Relaxed structures: SnSSe

In SnSSe, every Sn atom was replaced by V, Zr or Pt. Each began in the structure of SnSSe, and the atoms and the lattice relaxed within its symmetry.

VSSe (P3m1), spin-polarized, relaxed in PBE+D3(BJ):
{"group": "P3m1", "cell": {"a": 3.225, "c": 5.792}, "sites": [["S", "1a", 0, 0, 0.255], ["Se", "1b", "1/3", "2/3", 0.7315], ["V", "1c", "2/3", "1/3", 0.0135]]}

ZrSSe (P3m1), relaxed in PBE+D3(BJ):
{"group": "P3m1", "cell": {"a": 3.686, "c": 5.887}, "sites": [["S", "1a", 0, 0, 0.2526], ["Se", "1b", "1/3", "2/3", 0.7338], ["Zr", "1c", "2/3", "1/3", 0.0136]]}

ZrSSe (P3m1), held on the lattice of SnSSe, relaxed in PBE+D3(BJ):
{"group": "P3m1", "cell": {"a": 3.754, "c": 5.91}, "sites": [["S", "1a", 0, 0, 0.2464], ["Se", "1b", "1/3", "2/3", 0.7396], ["Zr", "1c", "2/3", "1/3", 0.014]]}
